Monoclinic AuZn5 from first principles

The starting structure is a calculated one from the Alexandria database (agm005545992).

The geometry is from r2SCAN (VASP, 450 eV cutoff) under symmetry constraints. Values from PBEsol (VASP) and the machine-learned potential PET-OMat-S follow a separate relaxation.

Computing times, on virtual CPUs of a shared AMD EPYC server
Method | k-points | One run
r2SCAN (VASP) | 8×4×6 | not given
r2SCAN (GPAW) | 8×4×6 | 12 min on 8 CPUs
PBEsol (VASP) | 8×4×6 | not given
MS1 (VASP) | 8×4×6 | not given
PET-OMat-S | n/a | under 1 s on 1 CPU
One run is the wall time to compute the 12-atom cell from scratch, at fixed geometry with those k-points, plus any analysis of its bands, orbitals and charges, which differs between methods.

The density of states is a broadened average over interpolated bands, and can be 20% or more from the value at the Fermi level itself. The k-mesh alone can make changes of about 3% in the density of states, so its trend here is hardly resolved.

The crystal is monoclinic, P21/m (No. 11), with a = 3.816 Å, b = 7.991 Å, c = 5.928 Å, β = 96.1°. Its sites are Zn 2e (0.747, 1/4, 0.129), 4f (0.246, 0.084, 0.370), 4f (0.254, 0.082, 0.880); Au 2e (0.247, 3/4, 0.376).

At 0 K, PET-OMat-S finds a vibration that is very soft or unstable.

Formation energy (eV/atom): r2SCAN gives −0.074, PBEsol gives −0.078, PET-OMat-S gives −0.088
Volume per atom (Å³): r2SCAN gives 14.98, PBEsol gives 14.62, PET-OMat-S gives 15.74
Bulk modulus (GPa): PET-OMat-S gives 66
Density of states within 0.4 eV of E_F (states/eV per atom): r2SCAN gives 0.25, PBEsol gives 0.26

It has no band gap in r2SCAN.